Crystal record: ScBO3 (Pmmn)

This crystal was built from LaBO3 (P21/m) by replacing La by Sc.

Method
The geometry is from PBE (VASP, 520 eV cutoff) under symmetry constraints. Values from the machine-learned potential MACE-MPA-0 follow a separate relaxation.

Computing times, on virtual CPUs of a shared server
Method | k-points | One run
PBE (VASP) | 6×5×4 | 97 s on 1 CPU
MACE-MPA-0 | n/a | under 1 s on 1 CPU
One run is the wall time to compute the 10-atom cell from scratch, at fixed geometry with those k-points, plus any analysis of its bands, orbitals and charges, which differs between methods.

An atom moved by 1.0 Å as the cell relaxed, so its bonds may not be those that it was built with. The cell's proportions changed by 46% as it relaxed.

Structure
The crystal is orthorhombic (Pmmn). Its primitive cell in POSCAR format:
ScBO3
1.0
-1.5795 0 -3.0381
0 5.1431 0
6.9967 0 0.2218
B O Sc
2 6 2
Direct
0.0508 0.25 0.3008
0.9492 0.75 0.6992
0.9176 0.0237 0.1676
0.0824 0.5237 0.8324
0.7328 0.75 0.4828
0.2672 0.25 0.5172
0.0824 0.9763 0.8324
0.9176 0.4763 0.1676
0.5848 0.25 0.8348
0.4152 0.75 0.1652

Sc has 7 O at 1.94 to 2.34 Å; B has 3 O at 1.32 to 1.42 Å.

Properties
Property | PBE | MACE-MPA-0
Band gap (eV) | 3.32 | n/a
Formation energy (eV/atom) | −2.948 | −3.094
Volume per atom (Å³) | 10.75 | 10.80
Bulk modulus (GPa) | n/a | 129
Highest TO phonon at Γ (cm⁻¹) | 1416 | 1405

In PBE the gap is nearly direct; the valence edge is mainly O p; the conduction edge is mainly Sc d.

Experiment
A sample of this composition has been made, with a cell that fits R-3c (Santamaría-Pérez et al., 2014).

Stability
At 0 K, PBE finds no imaginary vibration at the zone centre.